Trigonal Sn3ZnSSe3 from first principles

This crystal was built from Pb3CdSSe3 (R3m; itself made from Pb3CdSe4 by substitution) by replacing Pb by Sn, then replacing Cd by Zn.

PBEsol: plane-wave DFT (our DFT code), gave the structure
LDA: plane-wave DFT (VASP), relaxed for itself
vdW-DF2: plane-wave DFT (VASP), relaxed for itself

Computing times, on virtual CPUs of a shared AMD EPYC server
Method | k-points | One run
PBEsol (our DFT code) | 10×10×10 | 2.7 min on 1 CPU
LDA (VASP) | 10×10×10 | not given
vdW-DF2 (VASP) | 10×10×10 | not given
HSE06 (VASP) | 6×6×6 | not given
One run is the wall time to compute the 8-atom cell from scratch, at fixed geometry with those k-points, plus any analysis of its bands, orbitals and charges, which differs between methods.

A machine-learned potential finds that this structure, once disturbed, distorts and gains at least 41 meV per atom. The formation energy's elemental references include the S8 molecule. vdW-DF2 is the second nonlocal van der Waals functional, made for molecules. vdW-DF2 typically makes a semiconductor's gap 1.0 eV too narrow.

The crystal is trigonal (R3m). Its primitive cell in POSCAR format:
Sn3ZnSSe3
1.0
-3.9976 0 0
1.9988 -3.462 0
1.9988 1.154 13.9002
S Se Zn Sn
1 3 1 3
Direct
0.7245 0.3623 0.0868
0.2364 0.1182 0.3546
0.2601 0.6301 0.8902
0.7491 0.8745 0.6236
0.0181 0.009 0.0271
0.5156 0.2578 0.7734
0.0043 0.5022 0.5065
0.4919 0.7459 0.2378

Zn has 3 S at 2.45 and 3 Se at 2.99 Å.

Method | Band gap (eV) | Formation energy (eV/atom) | Volume per atom (Å³)
PBEsol | 0.00 | −0.413 | 24.05
LDA | 0.00 | −0.429 | 22.99
vdW-DF2 | 0.17 | −0.514 | 31.47

It has no band gap in PBEsol. mBEEF in the program VASP has no result, as its relaxation didn't settle in 14 steps. r2SCAN in the program VASP has no result, as it relaxes the crystal to another structure.